Tetragonal Fe2PtNi from first principles

The starting structure is that of NiFe (P4/mmm), with 1/2 of the Ni replaced by Pt in one ordered arrangement.

The geometry is from PBEsol (VASP, 450 eV cutoff) under symmetry constraints. Values from the machine-learned potential MACE-MPA-0 follow a separate relaxation.

Computing times, on virtual CPUs of a shared server
Method | k-points | One run
PBEsol (VASP) | 12×12×2 | 3.2 min on 16 CPUs
MACE-MPA-0 | n/a | under 1 s on 1 CPU
One run is the wall time to compute the 12-atom cell from scratch, at fixed geometry with those k-points, plus any analysis of its bands, orbitals and charges, which differs between methods.

The density of states is a broadened average over interpolated bands, and can be 20% or more from the value at the Fermi level itself. The spins were started parallel, and another order may lie lower. The k-mesh alone can make changes of about 3% in the density of states, so its trend here is hardly resolved.

Property | PBEsol | MACE-MPA-0
Formation energy (eV/atom) | −0.090 | −0.118
Spin moment per atom (μB) | 1.60 | n/a
Volume per atom (Å³) | 12.18 | 12.91
Bulk modulus (GPa) | n/a | 202
Density of states within 0.4 eV of E_F (states/eV per atom) | 0.84 | n/a

It has no band gap in PBEsol. The force field EAM has no result, as it relaxes the parent to another structure.

At 0 K, MACE-MPA-0 finds no imaginary vibration at the zone centre.

data_Fe2PtNi
_symmetry_space_group_name_H-M 'P4mm'
_symmetry_Int_Tables_number 99
_cell_length_a 2.61
_cell_length_b 2.61
_cell_length_c 21.452
_cell_angle_alpha 90
_cell_angle_beta 90
_cell_angle_gamma 90
loop_
_atom_site_label
_atom_site_fract_x
_atom_site_fract_y
_atom_site_fract_z
Fe1 0 0 0.0134
Fe2 0 0 0.1685
Fe3 0 0 0.3237
Fe4 0 0 0.5018
Fe5 0 0 0.6572
Fe6 0 0 0.8353
Ni1 0.5 0.5 0.0913
Ni2 0.5 0.5 0.246
Ni3 0.5 0.5 0.5794
Pt1 0.5 0.5 0.4127
Pt2 0.5 0.5 0.7463
Pt3 0.5 0.5 0.9244